Monoclinic TiSiN2O from first principles

TiSiN2O was derived from GeSiN2O (Cm; itself made from Si2N2O by substitution) by replacing Ge by Ti.

How was it computed?
We optimised the atoms and lattice with plane-wave PBE in VASP, keeping the symmetry. We then ran the hybrid HSE06 (VASP), local-orbital PBE+U (SIESTA; U = 3 eV on Ti 3d) and LDA (GPAW) on the result.

Computing times, on virtual CPUs of a shared server
Method | k-points | One run
PBE (VASP) | 5×5×5 | not given
LDA (GPAW) | 5×5×5 | 4.8 min on 2 CPUs
PBE+U (SIESTA) | 5×5×5 | not given
HSE06 (VASP) | 3×3×3 | not given
One run is the wall time to compute the 10-atom cell from scratch, at fixed geometry with those k-points, plus any analysis of its bands, orbitals and charges, which differs between methods.

Where are the atoms?
The crystal is monoclinic (Cm). Its primitive cell in fractional coordinates:
a, b, c = 5.506, 5.506, 5.238 Å; α, β, γ = 94.66°, 94.66°, 121.69°
N 0.6793 0.0847 0.5894
N 0.2911 0.7885 0.1035
N 0.7885 0.2911 0.1035
N 0.0847 0.6793 0.5894
O 0.8135 0.8135 0.2048
O 0.2935 0.2935 0.7656
Si 0.6482 0.9851 0.2647
Si 0.9851 0.6482 0.2647
Ti 0.3879 0.028 0.8
Ti 0.028 0.3879 0.8

Ti has 4 N at 1.92 to 2.28 and 1 O at 1.81 Å; Si has 3 N at 1.71 to 1.77 and 1 O at 1.65 Å.

What does the calculation predict?
Property | Method and value
Band gap (eV) | PBE gives 2.05, HSE06 gives 3.40, PBE+U gives 2.45, LDA gives 1.96
Formation energy (eV/atom) | PBE gives −1.707
Volume per atom (Å³) | PBE gives 13.32
Mean static permittivity | PBE gives 15.2
Harmonic-mean electron mass (m_e) | PBE+U gives 2.012, LDA gives 1.743
Harmonic-mean hole mass (m_e) | PBE+U gives 1.55, LDA gives 1.34
Mean electronic permittivity | PBE gives 5.36

In PBE the gap is direct; the valence edge is mainly N p; the conduction edge is mainly Ti d.

What is known of its stability?
At 0 K, PBE finds no imaginary vibration at the zone centre.